Relaxed structures: V2TaMoC4

One point defect at a time was put into V2TaMoC4: C vacancy (next to 1 Mo, 2 Ta and 3 V); Mo-on-V antisite; Mo vacancy. The perfect cell has 32 atoms. Its lattice was held, and the atoms relaxed.

A neutral C vacancy (next to 1 Mo, 2 Ta and 3 V) in V2TaMoC4 (C2/m), 32-atom cell, relaxed in PBEsol:
31
Lattice="-4.9717 -4.5161 0.0038 -4.071 1.5054 -5.1723 5.8724 -1.5054 -5.18" pbc="T T T"
V -0.948 -1.476 -9.061
C -2.165 -3.018 -8.393
Ta -3.583 -4.524 -7.754
C -5.048 -3.016 -7.118
C -0.076 -1.506 -7.136
V -1.438 -2.872 -6.379
V 3.53 -1.605 -6.362
V -1.293 0.026 -6.408
C -2.612 -4.52 -5.837
C -7.632 -3.017 -5.813
C 2.31 -3.021 -5.806
C -2.663 -1.503 -5.809
Mo 0.892 -1.537 -5.201
Mo -4.05 -0.054 -5.18
Mo 0.963 -4.505 -5.116
Mo -4.064 -3.073 -5.146
C -0.513 -3.016 -4.572
C 4.475 -1.496 -4.569
C -5.49 -1.534 -4.528
C -0.514 -0.002 -4.527
V -1.839 -4.48 -3.984
V -6.851 -3.015 -4.023
V -1.849 -1.468 -3.891
C -3.083 -3.005 -3.217
C 1.869 -1.484 -3.224
C -3.072 -0.005 -3.2
Ta 0.413 -3.025 -2.61
Ta -4.481 -1.476 -2.624
Ta 0.505 -0.035 -2.611
C -0.968 -1.497 -1.931
V -2.271 -2.985 -1.243

A neutral Mo-on-V antisite in V2TaMoC4 (C2/m), 32-atom cell, relaxed in PBEsol:
32
Lattice="-4.9717 -4.5161 0.0038 -4.071 1.5054 -5.1723 5.8724 -1.5054 -5.18" pbc="T T T"
V -0.919 -1.474 -9.11
C -2.187 -3.01 -8.412
Ta -3.613 -1.507 -7.763
Ta 1.356 -0.007 -7.76
Ta 1.346 -3.007 -7.747
C -5.026 -3.04 -7.155
C -0.077 -4.513 -7.13
C -0.084 -1.508 -7.12
V -1.307 -3.019 -6.412
V 3.678 -1.485 -6.416
V -1.292 0 -6.418
C -2.65 -4.513 -5.816
C -7.652 -3.042 -5.79
C 2.278 -2.987 -5.78
C -2.67 -1.506 -5.806
Mo 0.842 -4.552 -5.166
Mo -4.105 -3.045 -5.173
Mo 0.868 -1.465 -5.17
Mo -4.114 0.014 -5.163
C -0.515 -3.005 -4.541
C -5.476 -1.511 -4.478
C 4.439 -1.512 -4.531
C -0.536 0.004 -4.535
V -1.817 -4.536 -3.968
V -1.821 -1.487 -3.968
V -6.79 -3.027 -3.922
C -3.093 -3.008 -3.261
C 1.881 -1.501 -3.225
C -3.09 -0.005 -3.224
Ta 0.443 -0.001 -2.595
C -0.961 -1.475 -1.972
Mo -2.186 -3.01 -1.228

A neutral Mo vacancy in V2TaMoC4 (C2/m), 32-atom cell, relaxed in PBEsol:
{"group": "P-1", "cell": {"a": 6.717, "b": 6.752, "c": 7.974, "alpha": 90.66, "beta": 114.74, "gamma": 107.21}, "sites": [["C", "2i", 0.0648, 0.213, 0.589], ["C", "2i", 0.0687, 0.714, 0.088], ["C", "2i", 0.1833, 0.6595, 0.7829], ["C", "2i", 0.1849, 0.1632, 0.2843], ["C", "2i", 0.3141, 0.5852, 0.4665], ["C", "2i", 0.3157, 0.0867, 0.9661], ["C", "2i", 0.4323, 0.0363, 0.6597], ["C", "2i", 0.4357, 0.5379, 0.1631], ["Mo", "1a", 0, 0, 0], ["Mo", "2i", 0.4841, 0.7418, 0.7438], ["Ta", "2i", 0.2457, 0.3752, 0.8709], ["Ta", "2i", 0.2469, 0.8702, 0.3791], ["V", "2i", 0.1205, 0.4341, 0.1983], ["V", "2i", 0.1248, 0.92, 0.6859], ["V", "2i", 0.359, 0.3174, 0.5588], ["V", "2i", 0.3813, 0.8245, 0.0678]]}
